Relaxed structures: Hg4TeSe3

Biaxial strain was applied to Hg4TeSe3 in the (001) plane. Positive strain is tensile. The atoms and the rest of the lattice relaxed, so that the only stress is the imposed one.

Hg4TeSe3 (P-43m), +1% biaxial strain in the (001) plane, relaxed in PBEsol (VASP):
{"group": "P-42m", "cell": {"a": 6.303, "c": 6.144}, "sites": [["Hg", "4n", 0.2426, 0.2426, 0.7575], ["Se", "1c", 0, 0, 0.5], ["Se", "2e", 0, 0.5, 0], ["Te", "1b", 0.5, 0.5, 0.5]]}

Hg4TeSe3 (P-43m), +2% biaxial strain in the (001) plane, relaxed in PBEsol (VASP):
{"group": "P-42m", "cell": {"a": 6.365, "c": 6.051}, "sites": [["Hg", "4n", 0.2427, 0.2427, 0.7575], ["Se", "1c", 0, 0, 0.5], ["Se", "2e", 0, 0.5, 0], ["Te", "1b", 0.5, 0.5, 0.5]]}

Hg4TeSe3 (P-43m), +3% biaxial strain in the (001) plane, relaxed in PBEsol (VASP):
{"group": "P-42m", "cell": {"a": 6.428, "c": 5.955}, "sites": [["Hg", "4n", 0.2427, 0.2427, 0.7576], ["Se", "1c", 0, 0, 0.5], ["Se", "2e", 0, 0.5, 0], ["Te", "1b", 0.5, 0.5, 0.5]]}

Hg4TeSe3 (P-43m), +3% biaxial strain in the (001) plane, other dimensions held, relaxed in PBEsol (VASP):
{"group": "P-42m", "cell": {"a": 6.428, "c": 6.24}, "sites": [["Hg", "4n", 0.2429, 0.2429, 0.7571], ["Se", "1c", 0, 0, 0.5], ["Se", "2e", 0, 0.5, 0], ["Te", "1b", 0.5, 0.5, 0.5]]}
